Magnetic moments of CuCdCrF6 (P-31c)

The starting structure is that of LiCaCoF6 (P-31c), with Co replaced by Cr, Li replaced by Cu, and Ca replaced by Cd.

VASP relaxed the atoms and the lattice in PBE+U, with PBE PAW potentials (F, Cr_pv, Cu, Cd), a 520 eV cutoff, Gaussian smearing of 0.05 eV, U = 3.7 eV on Cr d and 5×5×3 k-points along the computed cell's own vectors. r2SCAN was run once at that geometry, with no U, from the same starting spins. Its potential for Cr has the 3p shell in the core. The spins are collinear and spin–orbit coupling is left out, so no moment has an orbital part. An atom's moment is the part within a sphere round it, so the atoms' moments needn't add up to the cell's. In a test, such moments on V to Ni lay typically 0.2 to 0.4 μB from measured ordered moments. In a test, a search of spin orders like the one below ended with antiparallel spins for three in four known antiferromagnets, and with parallel ones for seven in eight ferromagnets.

Computing times, on virtual CPUs of a shared server
Method | k-points | Work | Runs | Total CPU time
PBE+U (VASP) | 5×5×3 | 1 cell of 18 atoms, relaxed | 6 | 5.1 h
r2SCAN (VASP) | 5×5×3 | 1 cell of 18 atoms, fixed geometry | 1 | 3.2 h
A total includes any relaxation, mostly from another method's geometry, and further runs for band edges, spin states, other properties or references, whose cells and meshes can differ.

In a metal, r2SCAN tends to overstate moments. The PBE+U formation energy is against the pure elements, each relaxed by the same method but with no U on Cr. It includes the fitted corrections of Wang et al. (2021) that the Materials Project uses: −0.462 eV for each F and −1.999 eV for each Cr. In a test on known compounds, such values lay typically 0.05 eV per atom from measured enthalpies, and over 0.18 in one case of ten. It doesn't show whether the crystal is stable against other compounds.

The crystal is trigonal (P-31c). Its 18-atom cell in extended XYZ format, in Å:
18
Lattice="5.445 0 0 -2.7225 4.7155 0 0 0 9.5905" pbc="T T T"
F 3.548 0.162 3.495
F -0.809 1.724 6.095
F 0.825 4.554 8.291
F -1.634 3.153 8.291
F 0.809 1.724 8.291
F 4.356 1.562 1.3
F 1.634 3.153 6.095
F 1.897 0.162 1.3
F 3.531 2.992 3.495
F 1.089 1.562 3.495
F -0.825 4.554 6.095
F 1.914 2.992 1.3
Cr 2.723 1.572 2.398
Cr 0 3.144 7.193
Cu 0 3.144 2.398
Cu 2.723 1.572 7.193
Cd 0 0 0
Cd 0 0 4.795

Spin moments in μB, in the same order of atoms:
PBE+U: 0.00 0.00 0.00 0.00 0.00 0.00 0.00 0.00 0.00 0.00 0.00 0.00 3.00 3.00 −0.09 −0.09 0.01 0.01
r2SCAN: 0.00 0.00 0.00 0.00 0.00 0.00 0.00 0.00 0.00 0.00 0.00 0.00 2.96 2.96 −0.09 −0.09 0.01 0.01

Property | Method and value
Net spin moment of the 18-atom cell | PBE+U gives 5.99 μB, r2SCAN gives 6.00 μB
Formation energy | PBE+U gives −2.417 eV/atom
Volume | PBE+U gives 13.68 Å³ per atom

In PBE+U the state given has parallel spins, and no gap or one of under 0.1 eV. Its spins started with sizes of 4 μB on Cr and 1 μB on Cu. The crystal was first relaxed from a start with parallel spins, and one other pattern of signs was then tried at that geometry. The first state is the one given. The other had antiparallel spins that cancel, and lay 3 meV per atom of Cr above it. So small a difference leaves the true order open. The relaxation kept the symmetry of the atoms and their starting spins. Any distortions of under 0.02 Å were then averaged out.